Relaxed structures: MgHfSi2O7

In MgHfSi2O7, one Mg atom in 4 was replaced by Al, Cu or Au. All runs used one cell of 44 atoms, in which the atoms and the lattice relaxed.

Al substituting for Mg in MgHfSi2O7 (C2), 1 in 4, relaxed in PBE:
{"group": "C2", "cell": {"a": 12.633, "b": 8.538, "c": 10.105, "beta": 110.68}, "sites": [["Al", "2a", 0, 0.0611, 0], ["Hf", "2a", 0, 0.4408, 0], ["Hf", "2b", 0, 0.9386, 0.5], ["Hf", "4c", 0.2493, 0.9384, 0.2468], ["Mg", "2b", 0, 0.5586, 0.5], ["Mg", "4c", 0.2471, 0.5582, 0.25], ["O", "4c", 0.0124, 0.2362, 0.8789], ["O", "4c", 0.0187, 0.7503, 0.3766], ["O", "4c", 0.0513, 0.9101, 0.1544], ["O", "4c", 0.0558, 0.0931, 0.6651], ["O", "4c", 0.0611, 0.5962, 0.1644], ["O", "4c", 0.0711, 0.4083, 0.676], ["O", "4c", 0.1243, 0.2793, 0.377], ["O", "4c", 0.1337, 0.7311, 0.8663], ["O", "4c", 0.1715, 0.0843, 0.0701], ["O", "4c", 0.1805, 0.9122, 0.5774], ["O", "4c", 0.1809, 0.4011, 0.0812], ["O", "4c", 0.1964, 0.5971, 0.5902], ["O", "4c", 0.2314, 0.7534, 0.3704], ["O", "4c", 0.2337, 0.2456, 0.8738], ["Si", "4c", 0.0028, 0.7503, 0.2081], ["Si", "4c", 0.0087, 0.2533, 0.7133], ["Si", "4c", 0.2338, 0.244, 0.0356], ["Si", "4c", 0.2411, 0.7581, 0.5374]]}

Cu substituting for Mg in MgHfSi2O7 (C2), 1 in 4, spin-polarized, relaxed in PBE:
{"group": "C2", "cell": {"a": 12.869, "b": 8.491, "c": 10.186, "beta": 110.94}, "sites": [["Cu", "2a", 0, 0.0549, 0], ["Hf", "2a", 0, 0.4344, 0], ["Hf", "2b", 0, 0.9273, 0.5], ["Hf", "4c", 0.2423, 0.4311, 0.7465], ["Mg", "2b", 0, 0.5515, 0.5], ["Mg", "4c", 0.2344, 0.0513, 0.7479], ["O", "4c", 0.0134, 0.7476, 0.3702], ["O", "4c", 0.0161, 0.2367, 0.8782], ["O", "4c", 0.034, 0.5969, 0.1525], ["O", "4c", 0.0556, 0.0856, 0.6637], ["O", "4c", 0.0634, 0.3974, 0.6706], ["O", "4c", 0.0777, 0.9124, 0.1714], ["O", "4c", 0.1225, 0.8246, 0.8799], ["O", "4c", 0.1298, 0.2502, 0.3736], ["O", "4c", 0.1769, 0.4076, 0.0821], ["O", "4c", 0.1783, 0.8971, 0.5748], ["O", "4c", 0.1852, 0.5797, 0.5742], ["O", "4c", 0.2296, 0.0988, 0.1091], ["O", "4c", 0.2319, 0.2458, 0.8766], ["O", "4c", 0.2325, 0.7372, 0.3698], ["Si", "4c", 0.0035, 0.243, 0.7112], ["Si", "4c", 0.0048, 0.766, 0.2055], ["Si", "4c", 0.2377, 0.7414, 0.5336], ["Si", "4c", 0.2491, 0.2655, 0.0437]]}

Au substituting for Mg in MgHfSi2O7 (C2), 1 in 4, spin-polarized, relaxed in PBE:
{"group": "C2", "cell": {"a": 12.887, "b": 8.542, "c": 10.256, "beta": 110.4}, "sites": [["Au", "2a", 0, 0.0521, 0], ["Hf", "2a", 0, 0.4372, 0], ["Hf", "2b", 0, 0.9262, 0.5], ["Hf", "4c", 0.2402, 0.4296, 0.7443], ["Mg", "2b", 0, 0.5521, 0.5], ["Mg", "4c", 0.2321, 0.0496, 0.7478], ["O", "4c", 0.0112, 0.7436, 0.372], ["O", "4c", 0.0141, 0.2519, 0.8693], ["O", "4c", 0.0306, 0.5984, 0.151], ["O", "4c", 0.0539, 0.0857, 0.6622], ["O", "4c", 0.0637, 0.396, 0.664], ["O", "4c", 0.0826, 0.908, 0.1878], ["O", "4c", 0.1214, 0.8279, 0.8769], ["O", "4c", 0.1304, 0.2533, 0.3783], ["O", "4c", 0.1768, 0.8944, 0.5725], ["O", "4c", 0.177, 0.4051, 0.0838], ["O", "4c", 0.1874, 0.5789, 0.5744], ["O", "4c", 0.2336, 0.2466, 0.8794], ["O", "4c", 0.2341, 0.7332, 0.3698], ["O", "4c", 0.2376, 0.0988, 0.1147], ["Si", "4c", 0.0016, 0.2457, 0.7045], ["Si", "4c", 0.0037, 0.7636, 0.2096], ["Si", "4c", 0.2377, 0.74, 0.5318], ["Si", "4c", 0.2488, 0.7657, 0.9541]]}
